ScAg2SbS4 (P2/m)

This crystal was derived from ScAg2BiS4 (P2/m) by replacing Bi by Sb.

Structure relaxed by r2SCAN in the program VASP. Relaxed separately: the hybrid HSE06 (VASP) and PBEsol (VASP).

Computing times, on virtual CPUs of a shared Intel Xeon server
Method | k-points | One run
r2SCAN (VASP) | 4×7×4 | not given
PBEsol (VASP) | 4×7×4 | not given
SCAN (GPAW) | 4×7×4 | 6 min on 6 CPUs
HSE06 (VASP) | 2×3×2 | not given
PBE0 (VASP) | 2×4×2 | not given
One run is the wall time to compute the 8-atom cell from scratch, at fixed geometry with those k-points, plus any analysis of its bands, orbitals and charges, which differs between methods. Semilocal runs correct the energies, forces and stresses of HSE06 (VASP) for a coarse k-mesh, and a single run's time leaves them out.

A machine-learned potential finds that this structure, once disturbed, distorts and gains at least 32 meV per atom. Spin-orbit coupling is left out of the properties listed below, though the crystal holds Sb. The formation energy's elemental references include the S8 molecule. Optical values are for the mean permittivity over polarisations, from direct transitions, broadened by 0.1 eV or more, and lack excitons, local fields and phonons. They have a k-mesh of their own (6×12×6), which can leave them a few per cent off. For HSE06 they come from its own bands, often on a coarser mesh. The onset of absorption is not the band gap. In tests on known crystals, it was typically 23% too low in PBEsol and 8% too low in r2SCAN, but 9% too high with the hybrid HSE06. The HSE06 k-mesh is coarse, which can put its gap about 0.1 eV off.

data_ScAg2SbS4
_symmetry_space_group_name_H-M 'P2/m'
_symmetry_Int_Tables_number 10
_cell_length_a 6.651
_cell_length_b 3.85
_cell_length_c 6.765
_cell_angle_alpha 90
_cell_angle_beta 110.16
_cell_angle_gamma 90
loop_
_atom_site_label
_atom_site_fract_x
_atom_site_fract_y
_atom_site_fract_z
S1 0.2596 0 0.738
S2 0.2693 0.5 0.2628
Sc1 0.5 0 0.5
Ag1 0 0 0
Ag2 0 0.5 0.5
Sb1 0.5 0.5 0

Band gap (eV): r2SCAN gives 0.54, HSE06 gives 0.96, PBEsol gives 0.11
Formation energy (eV/atom): r2SCAN gives −0.801, HSE06 gives −0.759, PBEsol gives −0.692
Volume per atom (Å³): r2SCAN gives 20.33, HSE06 gives 20.41, PBEsol gives 19.42
Onset of strong absorption (10 per μm), in eV: r2SCAN gives 1.62, HSE06 gives 2.12, PBEsol gives 1.31

In r2SCAN the gap is indirect; the valence edge is mainly S p and Ag d; the conduction edge is mainly Sb p and S s. PBE0 typically makes a semiconductor's gap 0.5 eV too wide. The hybrid PBE0 in the program VASP disagrees on the band gap, giving 1.56 eV.

At 0 K, PBEsol finds no imaginary vibration at the zone centre, though the machine-learned potential PET-MAD-S 1.6+D3(BJ) finds it unstable, with imaginary vibration in a supercell of 64 atoms (down to 31i cm⁻¹).